Relaxed structures: CuAuSn

The outermost plane of Sn on both faces of a (001) film of CuAuSn was replaced by In, Sb or Pb. The film has 12 atoms in its cell. They relaxed, at the in-plane lattice that an earlier step gave it.

A (001) film of CuAuSn, about 13 Å thick ({001} on the underlying tetragonal axes), relaxed in PBEsol (VASP):
12
Lattice="4.0787 0 0 0 4.0787 0 0 0 23.4256" pbc="T T F"
Sn 0 0 6.48
Au 2.039 2.039 6.841
Cu 2.039 0 8.519
Cu 0 2.039 8.519
Au 2.039 2.039 10.241
Sn 0 0 10.44
Sn 2.039 2.039 12.985
Au 0 0 13.185
Cu 2.039 0 14.907
Cu 0 2.039 14.907
Au 0 0 16.585
Sn 2.039 2.039 16.945

A (001) film of CuAuSn, about 13 Å thick ({001} on the underlying tetragonal axes), with In for the outermost Sn, relaxed in PBEsol (VASP):
12
Lattice="4.0787 0 0 0 4.0787 0 0 0 23.4682" pbc="T T F"
In 0 0 6.592
Au 2.039 2.039 6.854
Cu 2.039 0 8.534
Cu 0 2.039 8.534
Au 2.039 2.039 10.203
Sn 0 0 10.526
Sn 2.039 2.039 12.942
Au 0 0 13.265
Cu 2.039 0 14.934
Cu 0 2.039 14.934
Au 0 0 16.614
In 2.039 2.039 16.876

A (001) film of CuAuSn, about 13 Å thick ({001} on the underlying tetragonal axes), with Sb for the outermost Sn, relaxed in PBEsol (VASP):
12
Lattice="4.0787 0 0 0 4.0787 0 0 0 23.4682" pbc="T T F"
Sb 0 0 6.421
Au 2.039 2.039 6.873
Cu 2.039 0 8.496
Cu 0 2.039 8.496
Au 2.039 2.039 10.204
Sn 0 0 10.504
Sn 2.039 2.039 12.965
Au 0 0 13.264
Cu 2.039 0 14.972
Cu 0 2.039 14.972
Au 0 0 16.595
Sb 2.039 2.039 17.047

A (001) film of CuAuSn, about 13 Å thick ({001} on the underlying tetragonal axes), with Pb for the outermost Sn, relaxed in PBEsol (VASP):
12
Lattice="4.0787 0 0 0 4.0787 0 0 0 23.4682" pbc="T T F"
Pb 0 0 6.188
Au 2.039 2.039 6.904
Cu 2.039 0 8.538
Cu 0 2.039 8.538
Au 2.039 2.039 10.25
Sn 0 0 10.473
Sn 2.039 2.039 12.995
Au 0 0 13.218
Cu 2.039 0 14.931
Cu 0 2.039 14.931
Au 0 0 16.564
Pb 2.039 2.039 17.281
